Relaxed structures: HfSe2

A uniaxial stress strained HfSe2 along [0001]. Positive strain is tensile. The atoms and the rest of the lattice relaxed, so that the only stress is the imposed one.

HfSe2 (P-3m1), relaxed in vdW-DF2 (VASP):
{"group": "P-3m1", "cell": {"a": 3.884, "c": 6.451}, "sites": [["Hf", "1a", 0, 0, 0], ["Se", "2d", "1/3", "2/3", 0.2447]]}

HfSe2 (P-3m1), relaxed in LDA (GPAW):
{"group": "P-3m1", "cell": {"a": 3.665, "c": 5.973}, "sites": [["Hf", "1a", 0, 0, 0], ["Se", "2d", "1/3", "2/3", 0.2629]]}

HfSe2 (P-3m1), relaxed in optB88-vdW (SIESTA):
{"group": "P-3m1", "cell": {"a": 3.768, "c": 6.172}, "sites": [["Hf", "1a", 0, 0, 0], ["Se", "2d", "1/3", "2/3", 0.2545]]}

HfSe2 (P-3m1), -1.5% uniaxial strain along [0001], relaxed in HSE06+D3 (VASP):
{"group": "P-3m1", "cell": {"a": 3.738, "c": 6.237}, "sites": [["Hf", "1a", 0, 0, 0], ["Se", "2d", "1/3", "2/3", 0.2491]]}

HfSe2 (P-3m1), -1.5% uniaxial strain along [0001], relaxed in rev-vdW-DF2 (VASP):
{"group": "P-3m1", "cell": {"a": 3.738, "c": 6.074}, "sites": [["Hf", "1a", 0, 0, 0], ["Se", "2d", "1/3", "2/3", 0.2596]]}

HfSe2 (P-3m1), -1.5% uniaxial strain along [0001], relaxed in r2SCAN+D3(BJ) (VASP):
{"group": "P-3m1", "cell": {"a": 3.747, "c": 6.106}, "sites": [["Hf", "1a", 0, 0, 0], ["Se", "2d", "1/3", "2/3", 0.2537]]}

HfSe2 (P-3m1), -1.5% uniaxial strain along [0001], relaxed in vdW-DF2 (VASP):
{"group": "P-3m1", "cell": {"a": 3.889, "c": 6.356}, "sites": [["Hf", "1a", 0, 0, 0], ["Se", "2d", "1/3", "2/3", 0.2476]]}

HfSe2 (P-3m1), -1.5% uniaxial strain along [0001], relaxed in LDA (GPAW):
{"group": "P-3m1", "cell": {"a": 3.668, "c": 5.883}, "sites": [["Hf", "1a", 0, 0, 0], ["Se", "2d", "1/3", "2/3", 0.266]]}

HfSe2 (P-3m1), -1.5% uniaxial strain along [0001], relaxed in optB88-vdW (SIESTA):
{"group": "P-3m1", "cell": {"a": 3.772, "c": 6.08}, "sites": [["Hf", "1a", 0, 0, 0], ["Se", "2d", "1/3", "2/3", 0.2574]]}

HfSe2 (P-3m1), +1.5% uniaxial strain along [0001], relaxed in HSE06+D3 (VASP):
{"group": "P-3m1", "cell": {"a": 3.734, "c": 6.427}, "sites": [["Hf", "1a", 0, 0, 0], ["Se", "2d", "1/3", "2/3", 0.2425]]}

HfSe2 (P-3m1), +1.5% uniaxial strain along [0001], relaxed in rev-vdW-DF2 (VASP):
{"group": "P-3m1", "cell": {"a": 3.732, "c": 6.259}, "sites": [["Hf", "1a", 0, 0, 0], ["Se", "2d", "1/3", "2/3", 0.2534]]}

HfSe2 (P-3m1), +1.5% uniaxial strain along [0001], relaxed in r2SCAN+D3(BJ) (VASP):
{"group": "P-3m1", "cell": {"a": 3.741, "c": 6.292}, "sites": [["Hf", "1a", 0, 0, 0], ["Se", "2d", "1/3", "2/3", 0.2476]]}

HfSe2 (P-3m1), +1.5% uniaxial strain along [0001], relaxed in vdW-DF2 (VASP):
{"group": "P-3m1", "cell": {"a": 3.881, "c": 6.549}, "sites": [["Hf", "1a", 0, 0, 0], ["Se", "2d", "1/3", "2/3", 0.2416]]}

HfSe2 (P-3m1), +1.5% uniaxial strain along [0001], relaxed in LDA (GPAW):
{"group": "P-3m1", "cell": {"a": 3.662, "c": 6.063}, "sites": [["Hf", "1a", 0, 0, 0], ["Se", "2d", "1/3", "2/3", 0.2596]]}

HfSe2 (P-3m1), +1.5% uniaxial strain along [0001], relaxed in optB88-vdW (SIESTA):
{"group": "P-3m1", "cell": {"a": 3.763, "c": 6.265}, "sites": [["Hf", "1a", 0, 0, 0], ["Se", "2d", "1/3", "2/3", 0.2517]]}

HfSe2 (P-3m1), +3% uniaxial strain along [0001], relaxed in HSE06+D3 (VASP):
{"group": "P-3m1", "cell": {"a": 3.733, "c": 6.522}, "sites": [["Hf", "1a", 0, 0, 0], ["Se", "2d", "1/3", "2/3", 0.2392]]}

HfSe2 (P-3m1), +3% uniaxial strain along [0001], relaxed in rev-vdW-DF2 (VASP):
{"group": "P-3m1", "cell": {"a": 3.73, "c": 6.351}, "sites": [["Hf", "1a", 0, 0, 0], ["Se", "2d", "1/3", "2/3", 0.2501]]}

HfSe2 (P-3m1), +3% uniaxial strain along [0001], relaxed in r2SCAN+D3(BJ) (VASP):
{"group": "P-3m1", "cell": {"a": 3.739, "c": 6.385}, "sites": [["Hf", "1a", 0, 0, 0], ["Se", "2d", "1/3", "2/3", 0.2444]]}

HfSe2 (P-3m1), +3% uniaxial strain along [0001], relaxed in vdW-DF2 (VASP):
{"group": "P-3m1", "cell": {"a": 3.878, "c": 6.646}, "sites": [["Hf", "1a", 0, 0, 0], ["Se", "2d", "1/3", "2/3", 0.2386]]}

HfSe2 (P-3m1), +3% uniaxial strain along [0001], relaxed in LDA (GPAW):
{"group": "P-3m1", "cell": {"a": 3.66, "c": 6.152}, "sites": [["Hf", "1a", 0, 0, 0], ["Se", "2d", "1/3", "2/3", 0.2563]]}

HfSe2 (P-3m1), +3% uniaxial strain along [0001], relaxed in optB88-vdW (SIESTA):
{"group": "P-3m1", "cell": {"a": 3.76, "c": 6.358}, "sites": [["Hf", "1a", 0, 0, 0], ["Se", "2d", "1/3", "2/3", 0.2485]]}

HfSe2 (P-3m1), +3% uniaxial strain along [0001], other dimensions held, relaxed in HSE06+D3 (VASP):
{"group": "P-3m1", "cell": {"a": 3.736, "c": 6.522}, "sites": [["Hf", "1a", 0, 0, 0], ["Se", "2d", "1/3", "2/3", 0.2391]]}

HfSe2 (P-3m1), +3% uniaxial strain along [0001], other dimensions held, relaxed in rev-vdW-DF2 (VASP):
{"group": "P-3m1", "cell": {"a": 3.734, "c": 6.351}, "sites": [["Hf", "1a", 0, 0, 0], ["Se", "2d", "1/3", "2/3", 0.2498]]}

HfSe2 (P-3m1), +3% uniaxial strain along [0001], other dimensions held, relaxed in r2SCAN+D3(BJ) (VASP):
{"group": "P-3m1", "cell": {"a": 3.744, "c": 6.385}, "sites": [["Hf", "1a", 0, 0, 0], ["Se", "2d", "1/3", "2/3", 0.2441]]}

HfSe2 (P-3m1), +3% uniaxial strain along [0001], other dimensions held, relaxed in vdW-DF2 (VASP):
{"group": "P-3m1", "cell": {"a": 3.884, "c": 6.646}, "sites": [["Hf", "1a", 0, 0, 0], ["Se", "2d", "1/3", "2/3", 0.2382]]}

HfSe2 (P-3m1), +3% uniaxial strain along [0001], other dimensions held, relaxed in LDA (GPAW):
{"group": "P-3m1", "cell": {"a": 3.665, "c": 6.152}, "sites": [["Hf", "1a", 0, 0, 0], ["Se", "2d", "1/3", "2/3", 0.256]]}

HfSe2 (P-3m1), +3% uniaxial strain along [0001], other dimensions held, relaxed in optB88-vdW (SIESTA):
{"group": "P-3m1", "cell": {"a": 3.768, "c": 6.358}, "sites": [["Hf", "1a", 0, 0, 0], ["Se", "2d", "1/3", "2/3", 0.248]]}
